Computed properties of Sc8YInN10 (P-1)

This crystal was modelled from Sc4InN5 (C2/m; itself made from ScN by substitution) by replacing 50% of the In by Al in an ordered pattern, then replacing Al by Y.

Method
The geometry is from PBE (VASP, 520 eV cutoff) under symmetry constraints. Single-point runs followed with the hybrid HSE06 (VASP). Values from the machine-learned potential MACE-MPA-0 follow a separate relaxation.

Computing times, on virtual CPUs of a shared server
Method | k-points | One run
PBE (VASP) | 4×4×3 | 7 min on 2 CPUs
MS2 (VASP) | 4×4×3 | 2.5 min on 16 CPUs
HSE06 (VASP) | 2×2×2 | 11 min on 8 CPUs
MACE-MPA-0 | n/a | under 1 s on 1 CPU
One run is the wall time to compute the 20-atom cell from scratch, at fixed geometry with those k-points, plus any analysis of its bands, orbitals and charges, which differs between methods.

Structure
The crystal is triclinic, P-1 (No. 2), with a = 5.614 Å, b = 6.467 Å, c = 7.251 Å, α = 102.9°, β = 97.4°, γ = 106.8°. Its sites are N 2i (0.183, 0.643, 0.393), 2i (0.181, 0.145, 0.393), 2i (0.600, 0.448, 0.192), 2i (0.400, 0.052, 0.809), 2i (0.002, 0.751, 0.002); Sc 2i (0.901, 0.298, 0.297), 2i (0.096, 0.199, 0.703), 2i (0.299, 0.600, 0.097), 2i (0.299, 0.098, 0.095); Y 1h (1/2, 1/2, 1/2); In 1f (1/2, 0, 1/2).

Properties
Property | Method and value
Band gap (eV) | PBE gives 0.46, HSE06 gives 1.47
Formation energy (eV/atom) | PBE gives −1.644, MACE-MPA-0 gives −1.701
Volume per atom (Å³) | PBE gives 12.02, MACE-MPA-0 gives 11.95
Bulk modulus (GPa) | MACE-MPA-0 gives 177
Harmonic-mean hole mass (m_e) | PBE gives 0.41

In PBE the gap is indirect; the valence edge is mainly N p; the conduction edge is mainly Sc d.

Stability
At 0 K, MACE-MPA-0 finds no imaginary vibration in a supercell of 80 atoms.